Crystal record: Mg3Pb5S8 (R3m)

Mg3Pb5S8 was derived from Mg3Cd5S8 (R3m; itself made from CdS by substitution) by replacing Cd by Pb.

Method
We optimised the atoms and lattice with plane-wave r2SCAN in VASP, keeping the symmetry. We then ran the hybrid HSE06 (VASP) on the result. For comparison we relaxed it with PBEsol (VASP).

Computing times, on virtual CPUs of a shared Intel Xeon server
Method | k-points | One run
r2SCAN (VASP) | 7×7×7 | 14 min on 16 CPUs
PBEsol (VASP) | 7×7×7 | 5.1 min on 12 CPUs
r2SCAN-L (VASP) | 7×7×7 | 8.8 min on 12 CPUs
HSE06 (VASP) | 4×4×4 | 59 min on 16 CPUs
One run is the wall time to compute the 16-atom cell from scratch, at fixed geometry with those k-points, plus any analysis of its bands, orbitals and charges, which differs between methods.

A machine-learned potential finds that this structure, once disturbed, distorts and gains at least 92 meV per atom. Spin-orbit coupling is left out of the properties listed below, though the crystal holds Pb. The formation energy's elemental references include the S8 molecule.

Structure
The crystal is trigonal (R3m). Its primitive cell in POSCAR format:
Mg3Pb5S8
1.0
2.0406 3.5344 0
-2.0406 3.5344 0
0 -2.3563 32.7699
Mg S Pb
3 8 5
Direct
0.7519 0.7519 0.2557
0.4985 0.4985 0.4956
0.6252 0.6252 0.8757
0.0313 0.0313 0.0938
0.4122 0.4122 0.2365
0.7779 0.7779 0.3338
0.1588 0.1588 0.4764
0.5246 0.5246 0.5737
0.9046 0.9046 0.7138
0.2855 0.2855 0.8565
0.6512 0.6512 0.9537
0.9989 0.9989 0.9966
0.3792 0.3792 0.1375
0.1256 0.1256 0.3767
0.8722 0.8722 0.6166
0.2525 0.2525 0.7574

Properties
Property | Method and value
Band gap (eV) | r2SCAN gives 1.21, HSE06 gives 1.57, PBEsol gives 0.92
Formation energy (eV/atom) | r2SCAN gives −0.870, PBEsol gives −0.691
Volume per atom (Å³) | r2SCAN gives 29.54, PBEsol gives 28.91
Harmonic-mean electron mass (m_e) | r2SCAN gives 0.774, PBEsol gives 0.662

In r2SCAN the gap is indirect; the valence edge is mainly S p.

Stability
At 0 K, the machine-learned potential MACE-MPA-0 finds a vibration that is very soft or unstable.